Relaxed structures: PtCu

Films of PtCu with (001) faces were cut to different thicknesses. Each has the bulk's composition, and bare surfaces. The in-plane lattice was held at the bulk's, and all atoms relaxed.

PtCu (I41/amd), relaxed in r2SCAN:
{"group": "I4_1/amd", "origin": 2, "cell": {"a": 3.771, "c": 7.644}, "sites": [["Cu", "4a", 0, 0.25, 0.875], ["Pt", "4b", 0, 0.25, 0.375]]}

PtCu (I41/amd), relaxed in r2SCAN+SOC:
{"group": "I4_1/amd", "origin": 2, "cell": {"a": 3.773, "c": 7.632}, "sites": [["Cu", "4a", 0, 0.25, 0.875], ["Pt", "4b", 0, 0.25, 0.375]]}

The (001) surface of PtCu (I41/amd), 3.8 Å film, relaxed in r2SCAN:
4
Lattice="3.7709 0 0 0 3.7709 0 0 0 14.8964" pbc="T T F"
Pt 0 0 6.538
Cu 1.885 1.885 6.528
Cu 1.885 0 8.369
Pt 0 1.885 8.359

The (001) surface of PtCu (I41/amd), 3.8 Å film, relaxed in PBEsol:
4
Lattice="3.7542 0 0 0 3.7542 0 0 0 14.8964" pbc="T T F"
Pt 0 0 6.541
Cu 1.877 1.877 6.535
Cu 1.877 0 8.361
Pt 0 1.877 8.355

The (001) surface of PtCu (I41/amd), 3.8 Å film, relaxed in r2SCAN+SOC:
4
Lattice="3.7725 0 0 0 3.7725 0 0 0 14.8964" pbc="T T F"
Pt 0 0 6.536
Cu 1.886 1.886 6.544
Cu 1.886 0 8.353
Pt 0 1.886 8.361

The (001) surface of PtCu (I41/amd), 9.5 Å film, relaxed in r2SCAN:
10
Lattice="3.7709 0 0 0 3.7709 0 0 0 20.5856" pbc="T T F"
Pt 0 0 6.514
Cu 1.885 1.885 6.519
Cu 1.885 0 8.39
Pt 0 1.885 8.376
Cu 0 0 10.293
Pt 1.885 1.885 10.293
Pt 1.885 0 12.209
Cu 0 1.885 12.195
Pt 0 0 14.072
Cu 1.885 1.885 14.067

The (001) surface of PtCu (I41/amd), 9.5 Å film, relaxed in PBEsol:
10
Lattice="3.7542 0 0 0 3.7542 0 0 0 20.5856" pbc="T T F"
Pt 0 0 6.542
Cu 1.877 1.877 6.546
Cu 1.877 0 8.403
Pt 0 1.877 8.392
Cu 0 0 10.293
Pt 1.877 1.877 10.293
Pt 1.877 0 12.194
Cu 0 1.877 12.183
Pt 0 0 14.044
Cu 1.877 1.877 14.04

The (001) surface of PtCu (I41/amd), 9.5 Å film, relaxed in r2SCAN+SOC:
10
Lattice="3.7725 0 0 0 3.7725 0 0 0 20.5856" pbc="T T F"
Pt 0 0 6.521
Cu 1.886 1.886 6.528
Cu 1.886 0 8.391
Pt 0 1.886 8.38
Cu 0 0 10.293
Pt 1.886 1.886 10.293
Pt 1.886 0 12.206
Cu 0 1.886 12.195
Pt 0 0 14.065
Cu 1.886 1.886 14.058

The (001) surface of PtCu (I41/amd), 15.2 Å film, relaxed in r2SCAN:
16
Lattice="3.7709 0 0 0 3.7709 0 0 0 26.2748" pbc="T T F"
Pt 0 0 6.498
Cu 1.885 1.885 6.493
Cu 1.885 0 8.368
Pt 0 1.885 8.354
Cu 0 0 10.263
Pt 1.885 1.885 10.277
Pt 1.885 0 12.179
Cu 0 1.885 12.181
Pt 0 0 14.095
Cu 1.885 1.885 14.094
Cu 1.885 0 16.012
Pt 0 1.885 15.997
Cu 0 0 17.906
Pt 1.885 1.885 17.921
Pt 1.885 0 19.777
Cu 0 1.885 19.782

The (001) surface of PtCu (I41/amd), 15.2 Å film, relaxed in PBEsol:
16
Lattice="3.7542 0 0 0 3.7542 0 0 0 26.2748" pbc="T T F"
Pt 0 0 6.541
Cu 1.877 1.877 6.538
Cu 1.877 0 8.397
Pt 0 1.877 8.387
Cu 0 0 10.283
Pt 1.877 1.877 10.295
Pt 1.877 0 12.186
Cu 0 1.877 12.187
Pt 0 0 14.089
Cu 1.877 1.877 14.088
Cu 1.877 0 15.992
Pt 0 1.877 15.98
Cu 0 0 17.878
Pt 1.877 1.877 17.888
Pt 1.877 0 19.734
Cu 0 1.877 19.736

The (001) surface of PtCu (I41/amd), 15.2 Å film, relaxed in r2SCAN+SOC:
16
Lattice="3.7725 0 0 0 3.7725 0 0 0 26.2748" pbc="T T F"
Pt 0 0 6.503
Cu 1.886 1.886 6.508
Cu 1.886 0 8.371
Pt 0 1.886 8.36
Cu 0 0 10.269
Pt 1.886 1.886 10.282
Pt 1.886 0 12.18
Cu 0 1.886 12.184
Pt 0 0 14.094
Cu 1.886 1.886 14.091
Cu 1.886 0 16.006
Pt 0 1.886 15.993
Cu 0 0 17.904
Pt 1.886 1.886 17.915
Pt 1.886 0 19.772
Cu 0 1.886 19.767

The (001) surface of PtCu (I41/amd), 20.9 Å film, relaxed in r2SCAN:
22
Lattice="3.7709 0 0 0 3.7709 0 0 0 31.9641" pbc="T T F"
Pt 0 0 6.472
Cu 1.885 1.885 6.471
Cu 1.885 0 8.346
Pt 0 1.885 8.33
Cu 0 0 10.241
Pt 1.885 1.885 10.252
Pt 1.885 0 12.157
Cu 0 1.885 12.16
Pt 0 0 14.071
Cu 1.885 1.885 14.071
Cu 1.885 0 15.982
Pt 0 1.885 15.982
Cu 0 0 17.893
Pt 1.885 1.885 17.893
Pt 1.885 0 19.807
Cu 0 1.885 19.804
Pt 0 0 21.712
Cu 1.885 1.885 21.723
Cu 1.885 0 23.618
Pt 0 1.885 23.634
Cu 0 0 25.493
Pt 1.885 1.885 25.492

The (001) surface of PtCu (I41/amd), 20.9 Å film, relaxed in PBEsol:
22
Lattice="3.7542 0 0 0 3.7542 0 0 0 31.9641" pbc="T T F"
Pt 0 0 6.537
Cu 1.877 1.877 6.537
Cu 1.877 0 8.396
Pt 0 1.877 8.385
Cu 0 0 10.283
Pt 1.877 1.877 10.291
Pt 1.877 0 12.184
Cu 0 1.877 12.186
Pt 0 0 14.084
Cu 1.877 1.877 14.085
Cu 1.877 0 15.982
Pt 0 1.877 15.982
Cu 0 0 17.879
Pt 1.877 1.877 17.88
Pt 1.877 0 19.78
Cu 0 1.877 19.778
Pt 0 0 21.673
Cu 1.877 1.877 21.681
Cu 1.877 0 23.568
Pt 0 1.877 23.579
Cu 0 0 25.427
Pt 1.877 1.877 25.427

The (001) surface of PtCu (I41/amd), 20.9 Å film, relaxed in r2SCAN+SOC:
22
Lattice="3.7725 0 0 0 3.7725 0 0 0 31.9641" pbc="T T F"
Pt 0 0 6.484
Cu 1.886 1.886 6.491
Pt 0 1.886 8.342
Cu 1.886 0 8.353
Cu 0 0 10.253
Pt 1.886 1.886 10.262
Pt 1.886 0 12.164
Cu 0 1.886 12.166
Pt 0 0 14.074
Cu 1.886 1.886 14.075
Cu 1.886 0 15.982
Pt 0 1.886 15.982
Cu 0 0 17.89
Pt 1.886 1.886 17.89
Pt 1.886 0 19.8
Cu 0 1.886 19.798
Pt 0 0 21.702
Cu 1.886 1.886 21.712
Cu 1.886 0 23.611
Pt 0 1.886 23.623
Cu 0 0 25.474
Pt 1.886 1.886 25.481
